Crystal record: AuMg5Ga4 (R-3m)

This crystal was built from AgZn5Ga4 (R-3m) by replacing Ag by Au, then replacing Zn by Mg.

Method
r2SCAN: meta-GGA DFT, gave the structure
PBEsol: plane-wave DFT, relaxed for itself
PET-MAD-S 1.6: machine-learned potential, relaxed for itself

Computing times, on virtual CPUs of a shared Intel Xeon server
Method | k-points | One run
r2SCAN | 11×11×11 | 2.5 min on 2 CPUs
PBEsol | 11×11×11 | 3.8 min on 1 CPU
PET-MAD-S 1.6 | n/a | under 1 s on 1 CPU
One run is the wall time to compute the 10-atom cell from scratch, at fixed geometry with those k-points, plus any analysis of its bands, orbitals and charges, which differs between methods.

The density of states is a broadened average over interpolated bands, and can be 20% or more from the value at the Fermi level itself.

Structure
The crystal is trigonal (R-3m). Its primitive cell in POSCAR format:
AuMg5Ga4
1.0
-3.1754 0 0
1.5877 -2.75 0
1.5877 0.9167 21.8893
Mg Ga Au
5 4 1
Direct
0 0.5 0.5
0.1991 0.0996 0.2987
0.8009 0.9004 0.7013
0.6027 0.3013 0.904
0.3973 0.6987 0.096
0.4004 0.2002 0.6006
0.5996 0.7998 0.3994
0.7982 0.3991 0.1973
0.2018 0.6009 0.8027
0 0 0

Properties
Formation energy (eV/atom): r2SCAN gives −0.137, PBEsol gives −0.156, PET-MAD-S 1.6 gives −0.150
Volume per atom (Å³): r2SCAN gives 19.11, PBEsol gives 18.91, PET-MAD-S 1.6 gives 18.97
Bulk modulus (GPa): PBEsol gives 54, PET-MAD-S 1.6 gives 55
Density of states at E_F (states/eV per atom): r2SCAN gives 0.37, PBEsol gives 0.39
Highest phonon at Γ (cm⁻¹): PBEsol gives 275, PET-MAD-S 1.6 gives 274

It has no band gap in r2SCAN, and the states at the Fermi level are mainly Ga p.

Stability
At 0 K, PET-MAD-S 1.6 finds it unstable, with imaginary vibration in a supercell of 40 atoms (down to 69i cm⁻¹).